Tetragonal Ca2SrSn2O7 from first principles

Ca2SrSn2O7 was derived from Ba2SrHf2O7 (I4/mmm) by replacing Ba by Ca, then replacing Hf by Sn.

Method
The geometry is from r2SCAN (our DFT code, 500 eV cutoff) under symmetry constraints. Single-point runs followed with the hybrid HSE06 (our DFT code). Values from PBEsol (our DFT code) follow a separate relaxation.

Computing times, on virtual CPUs of a shared AMD EPYC server
Method | k-points | One run
r2SCAN (our DFT code) | 6×6×6 | 45 s on 1 CPU
PBEsol (our DFT code) | 6×6×6 | 35 s on 1 CPU
r2SCAN+D3(BJ) (our DFT code) | 6×6×6 | 25 s on 1 CPU
HSE06 (our DFT code) | 4×4×4 | 50 s on 2 CPUs
Hartree-Fock (our DFT code) | 4×4×4 | 1.8 min on 2 CPUs
HSE06+BSE (VASP) | 6×6×6 | not given
One run is the wall time to compute the 12-atom cell from scratch, at fixed geometry with those k-points, plus any analysis of its bands, orbitals and charges, which differs between methods. The time of a method with +BSE in its name includes its semilocal bands and screening, but not the run whose gap it borrows.

A machine-learned potential finds that this structure, once disturbed, distorts and gains at least 64 meV per atom.

Structure
data_Ca2SrSn2O7
_symmetry_space_group_name_H-M 'I4/mmm'
_symmetry_Int_Tables_number 139
_cell_length_a 4.038
_cell_length_b 4.038
_cell_length_c 19.973
_cell_angle_alpha 90
_cell_angle_beta 90
_cell_angle_gamma 90
loop_
_atom_site_label
_atom_site_fract_x
_atom_site_fract_y
_atom_site_fract_z
O1 0 0 0.5
O2 0 0 0.2962
O3 0 0.5 0.1014
Sr1 0 0 0
Ca1 0 0 0.1873
Sn1 0 0 0.3971

Sn has 6 O at 2.02 to 2.05 Å.

Stability
At 0 K, r2SCAN finds it unstable, with imaginary vibration at the zone centre (down to 77i cm⁻¹).

Properties
Property | Method and value
Band gap (eV) | r2SCAN gives 3.01, HSE06 gives 3.93, PBEsol gives 2.21
Formation energy (eV/atom) | r2SCAN gives −2.534, PBEsol gives −2.364
Volume per atom (Å³) | r2SCAN gives 13.57, PBEsol gives 13.54
Harmonic-mean electron mass (m_e) | r2SCAN gives 0.358, PBEsol gives 0.344
Harmonic-mean hole mass (m_e) | r2SCAN gives 1.23, PBEsol gives 1.17
Long-wavelength refractive index | r2SCAN gives 1.92, PBEsol gives 2.02

In r2SCAN the gap is indirect; the valence edge is mainly O p; the conduction edge is mainly Sn s and O s. Hartree-Fock typically makes a semiconductor's gap 5.9 eV too wide. Hartree-Fock in our DFT code disagrees on the band gap, giving 12.79 eV. Excitons were added by the Bethe-Salpeter equation (HSE06+BSE, in VASP), on r2SCAN bands moved rigidly to the gap of HSE06. The equation's k-mesh and limited bands can put its refractive index 5% off, or 10% near the absorption edge. HSE06's gap is often 1 to 3 eV too narrow in a wide-gap crystal, and about 1 eV in a thin film, which puts the excitons too low by as much, and an index up to 15% too high. In HSE06+BSE, the mean refractive index at 589 nm is 1.96.